HfCr5Ga2 (P-4m2)

This crystal was built from TiCr5Ga2 (P-4m2) by replacing Ti by Hf.

r2SCAN: meta-GGA DFT (our DFT code), gave the structure
HSE06: hybrid DFT (our DFT code), relaxed for itself
PBEsol: plane-wave DFT (our DFT code), relaxed for itself
MACE-MPA-0: machine-learned potential, relaxed for itself

Computing times, on virtual CPUs of a shared Intel Xeon server
Method | k-points | One run
r2SCAN (our DFT code) | 8×8×8 | 3.8 min on 1 CPU
PBEsol (our DFT code) | 8×8×8 | 2.5 min on 1 CPU
SCAN (VASP) | 8×8×8 | not given
HSE06 (our DFT code) | 7×7×7 | 77 s on 8 CPUs
MACE-MPA-0 | n/a | under 1 s on 1 CPU
One run is the wall time to compute the 8-atom cell from scratch, at fixed geometry with those k-points, plus any analysis of its bands, orbitals and charges, which differs between methods.

The properties listed below are for a state with no moment on Cr. HSE06 tends to make a metal's bands too wide and its moments too large, so a GGA is often nearer to measurement. The density of states is a broadened average over interpolated bands, and can be 20% or more from the value at the Fermi level itself.

The crystal is tetragonal (P-4m2). Its primitive cell in JSON:
{"lattice_angstrom": [[4.7347, 0.0, 0.0], [0.0, 4.7347, 0.0], [0.0, 0.0, 4.697]], "species": ["Hf", "Cr", "Cr", "Cr", "Cr", "Cr", "Ga", "Ga"], "fractional": [[0.0, 0.0, 0.0], [0.0, 0.0, 0.5], [0.5, 0.2704, 0.2451], [0.2704, 0.5, 0.7549], [0.5, 0.7296, 0.2451], [0.7296, 0.5, 0.7549], [0.5, 0.0, 0.7257], [0.0, 0.5, 0.2743]]}

Property | r2SCAN | HSE06 | PBEsol | MACE-MPA-0
Formation energy (eV/atom) | 0.212 | 0.753 | 0.022 | 0.008
Volume per atom (Å³) | 13.16 | 13.19 | 12.94 | 13.47
Bulk modulus (GPa) | n/a | n/a | 190 | 159
Density of states at E_F (states/eV per atom) | 0.75 | 0.45 | 0.85 | n/a
Shear modulus (GPa) | n/a | n/a | 92 | 89
Debye temperature from elasticity (K) | n/a | n/a | 446 | 440
Highest phonon at Γ (cm⁻¹) | 352 | 378 | 346 | 223

It has no band gap in r2SCAN, and the states at the Fermi level are mainly Cr d. It has none in HSE06 either.

At 0 K, r2SCAN finds no imaginary vibration at the zone centre. In r2SCAN it is unstable against its elements.